Relaxed structures: HfZr5N6

In HfZr5N6, one N atom in 12 (site 2 of 4) was replaced by C or O. All runs used one cell of 24 atoms, in which the atoms and the lattice relaxed.

C substituting for N (site 2 of 4) in HfZr5N6 (P2/m), 1 in 12, relaxed in PBEsol:
24
Lattice="0 6.4415 0 -5.5812 -3.2208 0.0003 -0.0005 -3.2208 7.8811" pbc="T T T"
N -2.796 -1.61 -0.001
Zr -4.647 -1.61 1.306
Zr -1.859 -0.007 1.318
Zr -4.657 1.61 1.313
Zr -1.859 3.228 1.318
N -3.742 -3.218 2.642
C -0.916 -1.61 2.647
N -3.742 -0.002 2.642
N -0.907 1.61 2.657
Zr -2.782 -1.61 3.94
Hf -0.006 -0.01 3.936
Zr -2.79 1.61 3.945
Hf -0.006 3.231 3.936
N -4.667 -4.831 5.23
N -4.673 -1.61 5.246
N -1.84 0.005 5.247
N -1.84 3.215 5.247
Zr -3.717 -3.227 6.565
Zr -0.932 -1.61 6.565
Zr -3.717 0.006 6.565
Zr -0.937 1.61 6.581
N -5.578 -3.225 7.875
N -2.793 -1.61 7.86
N -5.578 0.004 7.875

O substituting for N (site 2 of 4) in HfZr5N6 (P2/m), 1 in 12, relaxed in PBEsol:
24
Lattice="0 6.4261 0 -5.5701 -3.213 -0.0056 0.0079 -3.213 7.8689" pbc="T T T"
N -0.004 3.222 0.01
N -2.777 4.82 0.007
N -0.004 6.417 0.01
Zr -4.637 -1.607 1.302
Zr -1.887 0.045 1.294
Zr -4.584 1.607 1.275
Zr -1.887 3.168 1.294
N -3.743 -3.216 2.636
N -3.743 0.003 2.636
N -0.899 1.607 2.654
O -0.89 4.82 2.661
Zr -2.825 -1.607 3.946
Zr -2.781 1.607 3.925
Hf -5.541 -3.167 3.955
Hf -5.541 -0.046 3.955
N -4.673 -4.82 5.2
N -4.661 -1.607 5.222
N -1.82 -0.009 5.217
N -1.82 3.222 5.217
Zr -3.701 -3.215 6.546
Zr -3.701 0.002 6.546
Zr -0.925 -1.607 6.572
Zr -0.93 1.607 6.561
N -2.779 -1.607 7.849
